Relaxed structures: BaO2

One point defect at a time was put into BaO2: O vacancy (site 1 of 2); O vacancy (site 2 of 2). The perfect cell has 24 atoms. Its lattice was held, and the atoms relaxed.

BaO2 (Pnma), relaxed in r2SCAN:
{"group": "Pnma", "cell": {"a": 8.601, "b": 5.366, "c": 4.331}, "sites": [["Ba", "4c", 0.1237, 0.75, 0.8395], ["O", "4c", 0.0708, 0.25, 0.6515], ["O", "4c", 0.1878, 0.25, 0.8983]]}

BaO2 (Pnma), relaxed in PBE:
{"group": "Pnma", "cell": {"a": 8.993, "b": 5.314, "c": 4.546}, "sites": [["Ba", "4c", 0.1137, 0.75, 0.7836], ["O", "4c", 0.0418, 0.25, 0.7087], ["O", "4c", 0.1645, 0.25, 0.9273]]}

BaO2 (Pnma), relaxed in r2SCAN+rVV10:
{"group": "Pnma", "cell": {"a": 8.537, "b": 5.34, "c": 4.301}, "sites": [["Ba", "4c", 0.1234, 0.75, 0.8425], ["O", "4c", 0.0724, 0.25, 0.6468], ["O", "4c", 0.1888, 0.25, 0.8977]]}

A neutral O vacancy (site 1 of 2) in BaO2 (Pnma), 24-atom cell, relaxed in r2SCAN:
23
Lattice="0 5.3664 4.3314 0 -5.3664 4.3314 8.6011 0 0" pbc="T T T"
Ba 5.368 1.364 1.448
O 0.585 -1.342 1.452
O 5.816 -1.342 1.776
O 2.683 1.337 2.585
Ba 3.14 -1.342 2.727
O 7.97 1.351 2.761
Ba 7.39 4.025 3.431
Ba 7.539 -1.342 3.588
O 3.679 -3.931 3.665
O 3.679 1.248 3.665
O 6.978 -4.014 3.844
O 6.978 1.331 3.844
O 1.605 -1.342 4.714
O 1.613 4.025 4.734
Ba 1.039 -4.044 4.977
Ba 1.039 1.361 4.977
O 4.899 4.025 4.961
O 0.618 -1.342 5.799
Ba 5.368 1.319 5.779
O 5.613 -1.342 5.865
O 2.683 1.346 6.917
O 7.97 1.332 7.093
Ba 3.248 -1.342 7.169

A neutral O vacancy (site 1 of 2) in BaO2 (Pnma), 24-atom cell, relaxed in PBE:
23
Lattice="0 5.3136 4.546 0 -5.3136 4.546 8.9926 0 0" pbc="T T T"
O 0.323 -1.328 1.222
Ba 5.511 1.382 1.312
O 5.895 -1.328 2.002
O 3.003 1.373 2.563
Ba 3.298 -1.328 2.987
O 8.536 1.361 3.134
Ba 7.934 -1.328 3.541
O 4.023 -3.898 3.64
O 4.023 1.241 3.64
O 7.456 -3.985 4.155
O 7.456 1.328 4.155
O 1.433 -1.328 4.763
O 1.709 3.985 5.206
Ba 0.982 -4.003 5.441
Ba 0.982 1.346 5.441
O 5 3.985 5.373
O 0.429 -1.328 5.858
Ba 5.511 1.275 5.858
O 5.664 -1.328 6.332
O 3.003 1.284 7.109
O 8.536 1.296 7.68
Ba 3.509 -1.328 7.813
Ba 7.717 -1.328 7.934

A neutral O vacancy (site 1 of 2) in BaO2 (Pnma), 24-atom cell, relaxed in r2SCAN+rVV10:
23
Lattice="0 5.3405 4.3007 0 -5.3405 4.3007 8.5369 0 0" pbc="T T T"
Ba 5.324 1.359 1.447
O 0.589 -1.335 1.459
O 5.796 -1.335 1.742
O 2.652 1.328 2.575
Ba 3.132 -1.335 2.71
O 7.897 1.346 2.723
Ba 7.343 4.005 3.425
Ba 7.478 -1.335 3.58
O 3.641 -3.917 3.658
O 3.641 1.247 3.658
O 6.914 -3.997 3.812
O 6.914 1.327 3.812
O 1.606 -1.335 4.685
O 1.603 4.005 4.695
Ba 1.027 -4.025 4.932
Ba 1.027 1.354 4.932
O 4.869 4.005 4.909
Ba 5.324 1.311 5.747
O 0.63 -1.335 5.778
O 5.587 -1.335 5.79
O 2.652 1.343 6.875
O 7.897 1.324 7.023
Ba 3.222 -1.335 7.106

A neutral O vacancy (site 2 of 2) in BaO2 (Pnma), 24-atom cell, relaxed in r2SCAN:
23
Lattice="0 5.3664 4.3314 0 -5.3664 4.3314 8.6011 0 0" pbc="T T T"
O 0.628 -1.342 1.49
Ba 5.414 1.364 1.49
O 5.857 -1.342 1.821
O 2.728 1.337 2.627
Ba 3.187 -1.342 2.77
O 8.016 1.351 2.803
Ba 7.438 4.025 3.47
Ba 7.585 -1.342 3.627
O 3.723 -3.932 3.707
O 3.723 1.249 3.707
O 7.023 -4.015 3.884
O 7.023 1.332 3.884
O 1.651 -1.342 4.754
O 1.661 4.025 4.774
Ba 1.086 -4.044 5.017
Ba 1.086 1.361 5.017
O 4.945 4.025 5.004
O 0.663 -1.342 5.838
Ba 5.414 1.319 5.821
O 5.658 -1.342 5.906
O 2.728 1.346 6.958
O 8.016 1.332 7.135
Ba 3.295 -1.342 7.212

A neutral O vacancy (site 2 of 2) in BaO2 (Pnma), 24-atom cell, relaxed in PBE:
23
Lattice="0 5.3136 4.546 0 -5.3136 4.546 8.9926 0 0" pbc="T T T"
O 0.369 -1.328 1.263
Ba 5.561 1.381 1.357
O 5.948 -1.328 2.041
O 3.05 1.373 2.609
Ba 3.346 -1.328 3.032
O 8.586 1.361 3.179
Ba 7.764 3.985 3.43
Ba 7.983 -1.328 3.582
O 4.074 -3.897 3.681
O 4.074 1.24 3.681
O 7.503 -3.985 4.196
O 7.503 1.328 4.196
O 1.483 -1.328 4.812
O 1.758 3.985 5.251
O 5.04 3.985 5.42
Ba 1.031 -4.003 5.484
Ba 1.031 1.346 5.484
O 0.467 -1.328 5.895
Ba 5.561 1.276 5.903
O 5.711 -1.328 6.38
O 3.05 1.284 7.155
O 8.586 1.296 7.725
Ba 3.558 -1.328 7.857

A neutral O vacancy (site 2 of 2) in BaO2 (Pnma), 24-atom cell, relaxed in r2SCAN+rVV10:
23
Lattice="0 5.3405 4.3007 0 -5.3405 4.3007 8.5369 0 0" pbc="T T T"
O 0.633 -1.335 1.5
Ba 5.369 1.359 1.486
O 5.844 -1.335 1.78
O 2.697 1.327 2.615
Ba 3.18 -1.335 2.752
O 7.944 1.346 2.765
Ba 7.387 4.005 3.467
Ba 7.524 -1.335 3.623
O 3.686 -3.919 3.699
O 3.686 1.249 3.699
O 6.96 -3.997 3.853
O 6.96 1.326 3.853
O 1.654 -1.335 4.73
O 1.65 4.005 4.739
O 4.916 4.005 4.947
Ba 1.073 -4.026 4.975
Ba 1.073 1.355 4.975
O 0.674 -1.335 5.82
O 5.632 -1.335 5.828
Ba 5.369 1.312 5.787
O 2.697 1.343 6.915
Ba 3.267 -1.335 7.145
O 7.944 1.324 7.066
